Relaxed structures: Sr2MgS3

In Sr2MgS3, every S atom was replaced by Se or Te. Each began in the structure of Sr2MgS3, and the atoms and the lattice relaxed within its symmetry.

Sr2MgS3 (P-3m1), relaxed in r2SCAN:
{"group": "P-3m1", "cell": {"a": 4.078, "c": 10.01}, "sites": [["Mg", "1a", 0, 0, 0], ["S", "1b", 0, 0, 0.5], ["S", "2d", "1/3", "2/3", 0.8612], ["Sr", "2d", "1/3", "2/3", 0.3197]]}

Sr2MgSe3 (P-3m1), held on the lattice of Sr2MgS3, relaxed in r2SCAN:
{"group": "P-3m1", "cell": {"a": 4.078, "c": 10.01}, "sites": [["Mg", "1a", 0, 0, 0], ["Se", "1b", 0, 0, 0.5], ["Se", "2d", "1/3", "2/3", 0.8617], ["Sr", "2d", "1/3", "2/3", 0.3196]]}
